Relaxed structures: Ga2PAs

In Ga2PAs, every P atom was replaced by N or Sb. Each began in the structure of Ga2PAs, and the atoms and the lattice relaxed within its symmetry.

Ga2NAs (R3m), relaxed in PBEsol (VASP):
{"group": "R3m", "cell": {"a": 3.586, "c": 35.861}, "sites": [["As", "3a", 0, 0, 0.068], ["As", "3a", 0, 0, 0.3047], ["Ga", "3a", 0, 0, 0.0011], ["Ga", "3a", 0, 0, 0.2362], ["Ga", "3a", 0, 0, 0.5008], ["Ga", "3a", 0, 0, 0.7652], ["N", "3a", 0, 0, 0.555], ["N", "3a", 0, 0, 0.8192]]}
